Relaxed structures: Pd2Ge

In Pd2Ge, one Pd atom in 18 (11-fold site) was replaced by Ti, V or As. All runs used one cell of 27 atoms, in which the atoms and the lattice relaxed.

Pd2Ge (P31m), relaxed in HSE12:
{"group": "P31m", "cell": {"a": 6.699, "c": 3.432}, "sites": [["Ge", "1a", 0, 0, 0], ["Ge", "2b", "1/3", "2/3", 0.5004], ["Pd", "3c", 0, 0.3928, 0.9998], ["Pd", "3c", 0, 0.732, 0.5]]}

Ti substituting for Pd (11-fold site) in Pd2Ge (P31m), 1 in 18, relaxed in r2SCAN:
27
Lattice="3.2814 5.7633 -3.5523 3.351 -5.8041 -3.5534 -6.6319 0.0399 -3.5523" pbc="T T T"
Pd -0.85 -1.539 -8.904
Pd 1.758 -0.033 -8.904
Pd -0.886 1.535 -8.768
Pd -2.046 -3.455 -7.093
Pd 1.323 -2.291 -7.131
Pd -2.642 -0.166 -7.067
Ge 0.034 -0.058 -7.082
Pd 4.015 0.045 -7.093
Pd 1.465 2.205 -7.067
Pd -2.055 3.56 -7.144
Ge -0.011 -3.877 -5.418
Ge 3.363 -1.929 -5.418
Pd -4.919 0.028 -5.367
Pd -0.916 1.586 -5.434
Ge -3.357 1.951 -5.359
Ge -0.011 3.883 -5.359
Pd 2.435 4.274 -5.367
Pd 2.433 -4.214 -5.338
Pd -0.817 -1.537 -5.27
Pd 1.74 -0.061 -5.27
Ge -3.264 -1.918 -5.201
Ge 3.294 1.868 -5.201
Ge 3.314 -5.74 -3.552
Pd -2.624 0.053 -3.601
Ge -0.06 0.104 -3.581
Pd 1.266 2.299 -3.601
Ti 1.379 -2.389 -3.506

Ti substituting for Pd (11-fold site) in Pd2Ge (P31m), 1 in 18, relaxed in PBEsol:
27
Lattice="3.2814 5.7662 -3.4747 3.3531 -5.8078 -3.4751 -6.6344 0.0413 -3.4747" pbc="T T T"
Pd -0.855 -1.544 -8.724
Pd 1.764 -0.031 -8.724
Pd -0.89 1.541 -8.552
Pd 1.319 -2.285 -6.985
Pd -2.064 3.575 -6.998
Pd -2.081 -3.437 -6.94
Pd -2.633 -0.182 -6.902
Ge 0.038 -0.066 -6.926
Pd 4.017 0.083 -6.94
Pd 1.474 2.189 -6.902
Ge -0.018 -3.882 -5.326
Ge 3.371 -1.925 -5.326
Pd -0.922 1.596 -5.329
Pd 2.421 -4.194 -5.232
Pd -4.909 0.03 -5.241
Ge -3.36 1.953 -5.247
Ge -0.012 3.886 -5.247
Pd 2.429 4.266 -5.241
Ge -3.254 -1.927 -5.056
Pd -0.809 -1.557 -5.146
Pd 1.753 -0.078 -5.146
Ge 3.296 1.855 -5.056
Ge 3.304 -5.723 -3.478
Pd -2.607 0.051 -3.526
Ge -0.058 0.101 -3.498
Pd 1.26 2.283 -3.526
Ti 1.379 -2.388 -3.416

V substituting for Pd (11-fold site) in Pd2Ge (P31m), 1 in 18, spin-polarized, relaxed in r2SCAN:
27
Lattice="3.287 5.7548 -3.5598 3.341 -5.7869 -3.5612 -6.6273 0.0308 -3.5598" pbc="T T T"
Pd -0.858 -1.535 -8.937
Pd 1.759 -0.025 -8.937
Pd -0.885 1.533 -8.787
Pd 1.323 -2.291 -7.157
Pd -2.043 3.539 -7.153
Pd -2.07 -3.422 -7.104
Pd -2.657 -0.188 -7.096
Ge 0.034 -0.059 -7.117
Pd 3.999 0.081 -7.104
Pd 1.491 2.207 -7.096
Pd 2.429 -4.208 -5.352
Ge -0.008 -3.862 -5.442
Ge 3.349 -1.924 -5.442
Pd -0.897 1.554 -5.439
Ge -3.338 1.938 -5.377
Ge -0.01 3.86 -5.377
Pd -0.819 -1.531 -5.306
Pd 1.735 -0.056 -5.306
Pd -4.903 0.034 -5.338
Pd 2.422 4.264 -5.338
Ge -3.268 -1.916 -5.2
Ge 3.294 1.872 -5.2
Ge 3.296 -5.708 -3.556
Pd -2.605 0.034 -3.597
Ge -0.031 0.053 -3.57
Pd 1.273 2.273 -3.597
V 1.34 -2.321 -3.506

V substituting for Pd (11-fold site) in Pd2Ge (P31m), 1 in 18, spin-polarized, relaxed in PBEsol:
27
Lattice="3.29 5.7542 -3.4809 3.3372 -5.7802 -3.4788 -6.6283 0.0279 -3.4809" pbc="T T T"
Pd -0.869 -1.535 -8.74
Pd 1.763 -0.015 -8.74
Pd -0.889 1.539 -8.592
Pd -2.096 -3.416 -6.956
Pd 1.31 -2.269 -6.992
Ge 0.027 -0.046 -6.952
Pd 4.006 0.107 -6.956
Pd -2.044 3.54 -6.99
Pd -2.636 -0.146 -6.929
Pd 1.445 2.21 -6.929
Pd 2.422 -4.195 -5.251
Ge -0.015 -3.857 -5.324
Ge 3.347 -1.916 -5.324
Pd -0.902 1.562 -5.294
Pd -0.827 -1.545 -5.185
Pd 1.752 -0.056 -5.185
Pd -4.887 0.026 -5.215
Ge -3.338 1.939 -5.245
Ge -0.01 3.86 -5.245
Pd 2.421 4.245 -5.215
Ge -3.275 -1.916 -5.096
Ge 3.297 1.879 -5.096
Ge 3.291 -5.7 -3.48
Pd -2.593 0.022 -3.512
Ge -0.016 0.027 -3.484
Pd 1.277 2.257 -3.512
V 1.36 -2.355 -3.428

As substituting for Pd (11-fold site) in Pd2Ge (P31m), 1 in 18, relaxed in r2SCAN:
27
Lattice="3.374 5.8686 -3.4758 3.3835 -5.8604 -3.4513 -6.7693 0.0124 -3.4758" pbc="T T T"
Pd -0.846 -1.544 -8.74
Pd 1.76 -0.04 -8.74
Pd -0.89 1.541 -8.566
Pd 1.325 -2.294 -6.982
Pd -2.089 3.618 -7.039
Pd -2.091 -3.495 -6.92
Pd -2.59 -0.243 -6.866
Ge 0.047 -0.081 -6.896
Pd 4.072 0.064 -6.92
Pd 1.506 2.121 -6.866
Pd -0.956 1.656 -5.365
Ge -0.101 -3.986 -5.333
Ge 3.502 -1.906 -5.333
Pd -4.974 0.008 -5.297
Ge -3.418 1.976 -5.283
Ge -0.002 3.949 -5.283
Pd 2.48 4.312 -5.297
Pd 2.372 -4.108 -5.096
Ge -3.266 -2.021 -4.98
Pd -0.788 -1.615 -5.043
Pd 1.792 -0.125 -5.043
Ge 3.383 1.818 -4.98
Ge 3.341 -5.787 -3.508
Pd -2.675 0.06 -3.546
Ge -0.181 0.313 -3.452
Pd 1.286 2.346 -3.546
As 1.212 -2.1 -3.374

As substituting for Pd (11-fold site) in Pd2Ge (P31m), 1 in 18, relaxed in PBEsol:
27
Lattice="3.4112 5.9372 -3.2984 3.43 -5.9409 -3.2864 -6.8474 0.0144 -3.2984" pbc="T T T"
Pd -0.858 -1.591 -8.336
Pd 1.807 -0.053 -8.336
Pd -0.924 1.6 -8.23
Pd -2.113 3.66 -6.723
Pd -2.103 -3.555 -6.605
Pd 1.317 -2.282 -6.617
Ge 0.029 -0.051 -6.564
Pd 4.13 0.044 -6.605
Pd -2.565 -0.191 -6.546
Pd 1.448 2.126 -6.546
Ge -0.108 -4.036 -5.072
Ge 3.55 -1.924 -5.072
Pd -0.989 1.714 -5.064
Pd -4.939 -0.007 -5.027
Ge -3.442 2.011 -4.984
Ge -0.021 3.986 -4.984
Pd 2.475 4.274 -5.027
Pd 2.364 -4.095 -4.788
Pd -0.793 -1.655 -4.774
Pd 1.83 -0.14 -4.774
Ge -3.269 -2.038 -4.744
Ge 3.4 1.812 -4.744
Pd -2.647 0.047 -3.326
Pd 1.282 2.316 -3.326
As 1.247 -2.16 -3.163
Ge -0.17 0.294 -3.224
Ge -0.029 0.05 -0.106

As substituting for Pd (11-fold site) in Pd2Ge (P31m), 1 in 18, relaxed in HSE06:
27
Lattice="3.4012 5.9015 -3.3981 3.4006 -5.8901 -3.3786 -6.8114 0.0053 -3.3981" pbc="T T T"
Pd -0.851 -1.561 -8.561
Pd 1.777 -0.044 -8.561
Pd -0.898 1.556 -8.438
Pd -2.091 3.621 -6.905
Pd -2.085 -3.519 -6.783
Pd 1.325 -2.295 -6.815
Ge 0.04 -0.069 -6.757
Pd 4.09 0.046 -6.783
Pd -2.592 -0.211 -6.734
Pd 1.479 2.139 -6.734
Ge -0.112 -4.005 -5.211
Ge 3.524 -1.905 -5.211
Pd -4.974 0 -5.181
Pd -0.962 1.666 -5.227
Ge -3.423 1.989 -5.155
Ge -0.011 3.959 -5.155
Pd 2.487 4.308 -5.181
Pd 2.371 -4.106 -4.947
Ge -3.268 -2.032 -4.879
Pd -0.791 -1.618 -4.926
Pd 1.797 -0.124 -4.926
Ge 3.394 1.814 -4.879
Pd -2.673 0.06 -3.445
Pd 1.284 2.345 -3.445
As 1.23 -2.131 -3.274
Ge -0.179 0.309 -3.346
Ge -0.028 0.048 -0.076

As substituting for Pd (11-fold site) in Pd2Ge (P31m), 1 in 18, relaxed in HSE12:
27
Lattice="3.3964 5.8896 -3.3953 3.3927 -5.8763 -3.3757 -6.7987 0.0034 -3.3953" pbc="T T T"
Pd -0.849 -1.555 -8.554
Pd 1.772 -0.042 -8.554
Pd -0.894 1.549 -8.43
Pd -2.084 3.61 -6.897
Pd -2.08 -3.509 -6.776
Pd 1.324 -2.293 -6.812
Ge 0.041 -0.071 -6.753
Pd 4.079 0.047 -6.776
Pd -2.592 -0.21 -6.729
Pd 1.478 2.139 -6.729
Ge -0.114 -3.995 -5.207
Ge 3.517 -1.899 -5.207
Pd -4.968 0.001 -5.175
Pd -0.956 1.656 -5.223
Ge -3.414 1.984 -5.152
Ge -0.011 3.949 -5.152
Pd 2.483 4.303 -5.175
Pd 2.368 -4.101 -4.945
Ge -3.261 -2.029 -4.874
Pd -0.79 -1.611 -4.924
Pd 1.79 -0.122 -4.924
Ge 3.387 1.81 -4.874
Pd -2.67 0.06 -3.442
Pd 1.283 2.343 -3.442
As 1.228 -2.127 -3.268
Ge -0.178 0.308 -3.343
Ge -0.028 0.048 -0.075
